Relaxed structures: Cr4HfVC4

In Cr4HfVC4, every Hf atom was replaced by Ti or Zr. Each began in the structure of Cr4HfVC4, and the atoms and the lattice relaxed within its symmetry.

Cr4TiVC4 (C2/m), held on the lattice of Cr4HfVC4, spin-polarized, relaxed in PBE:
{"group": "C2/m", "cell": {"a": 13.822, "b": 2.953, "c": 5.128, "beta": 95.41}, "sites": [["C", "4i", 0.0943, 0.5, 0.1886], ["C", "4i", 0.0964, 0, 0.6965], ["Cr", "4i", 0.1661, 0, 0.3734], ["Cr", "4i", 0.1676, 0.5, 0.8794], ["Ti", "2d", 0, 0.5, 0.5], ["V", "2a", 0, 0, 0]]}
